Relaxed structures: Nb3Sn

One point defect at a time was put into Nb3Sn: Sn-on-Nb antisite; Sn vacancy. The perfect cell has 32 atoms. Its lattice was held, and the atoms relaxed.

A neutral Sn-on-Nb antisite in Nb3Sn (Pm-3n), 32-atom cell, relaxed in r2SCAN (VASP):
{"group": "I-4m2", "cell": {"a": 10.604, "c": 10.604}, "sites": [["Nb", "2b", 0, 0, 0.5], ["Nb", "2c", 0, 0.5, 0.25], ["Nb", "2d", 0, 0.5, 0.75], ["Nb", "4e", 0, 0, 0.2599], ["Nb", "4f", 0, 0.5, 0.501], ["Nb", "16j", 0.1256, 0.2512, 0.8733], ["Nb", "16j", 0.1261, 0.2494, 0.3747], ["Sn", "2a", 0, 0, 0], ["Sn", "8i", 0, 0.2517, 0.6242], ["Sn", "8i", 0, 0.2584, 0.1295]]}

A neutral Sn vacancy in Nb3Sn (Pm-3n), 32-atom cell, relaxed in r2SCAN (VASP):
{"group": "Im-3", "cell": {"a": 10.604}, "sites": [["Nb", "24g", 0, 0.2469, 0.1241], ["Nb", "24g", 0, 0.2506, 0.3731], ["Sn", "6b", 0, 0, 0.5], ["Sn", "8c", 0.25, 0.25, 0.25]]}
